Relaxed structures: Bi2TeSe

The amount of Sn in Bi2TeSe was varied, by putting it in place of one Bi atom (site 6 of 6) in cells of 36 and 12 atoms. In each cell the atoms and the lattice relaxed.

Bi2TeSe (P3m1), relaxed in PBE+D3(BJ) (VASP):
{"group": "P3m1", "cell": {"a": 4.323, "c": 23.166}, "sites": [["Bi", "1a", 0, 0, 0.113], ["Bi", "1a", 0, 0, 0.8686], ["Bi", "1b", "1/3", "2/3", 0.2899], ["Bi", "1b", "1/3", "2/3", 0.5485], ["Bi", "1c", "2/3", "1/3", 0.4738], ["Bi", "1c", "2/3", "1/3", 0.7117], ["Se", "1a", 0, 0, 0.6463], ["Se", "1b", "1/3", "2/3", 0.049], ["Se", "1b", "1/3", "2/3", 0.788], ["Te", "1a", 0, 0, 0.3665], ["Te", "1c", "2/3", "1/3", 0.2008], ["Te", "1c", "2/3", "1/3", 0.9439]]}

Sn substituting for Bi (site 6 of 6) in Bi2TeSe (P3m1), 5.56% Sn, relaxed in PBE+D3(BJ) (VASP):
{"group": "P31m", "cell": {"a": 7.434, "c": 23.482}, "sites": [["Bi", "1a", 0, 0, 0.2913], ["Bi", "2b", "1/3", "2/3", 0.2893], ["Bi", "2b", "1/3", "2/3", 0.5462], ["Bi", "3c", 0, 0.3215, 0.4745], ["Bi", "3c", 0, 0.3338, 0.7116], ["Bi", "3c", 0, 0.6665, 0.1135], ["Bi", "3c", 0, 0.667, 0.8682], ["Se", "1a", 0, 0, 0.0496], ["Se", "1a", 0, 0, 0.7877], ["Se", "2b", "1/3", "2/3", 0.0495], ["Se", "2b", "1/3", "2/3", 0.7879], ["Se", "3c", 0, 0.6699, 0.646], ["Sn", "1a", 0, 0, 0.5528], ["Te", "3c", 0, 0.332, 0.2008], ["Te", "3c", 0, 0.3334, 0.9433], ["Te", "3c", 0, 0.6622, 0.3664]]}

Sn substituting for Bi (site 6 of 6) in Bi2TeSe (P3m1), 16.7% Sn, relaxed in PBE+D3(BJ) (VASP):
12
Lattice="4.2576 0 0 -2.1288 3.6872 0 0 0 23.5516" pbc="T T T"
Se 0 2.458 1.14
Bi 0 0 2.676
Te 2.129 1.229 4.729
Bi 0 2.458 6.853
Te 0 0 8.675
Bi 2.129 1.229 11.238
Sn 0 2.458 12.947
Se 0 0 15.146
Bi 2.129 1.229 16.722
Se 0 2.458 18.529
Bi 0 0 20.436
Te 2.129 1.229 22.218
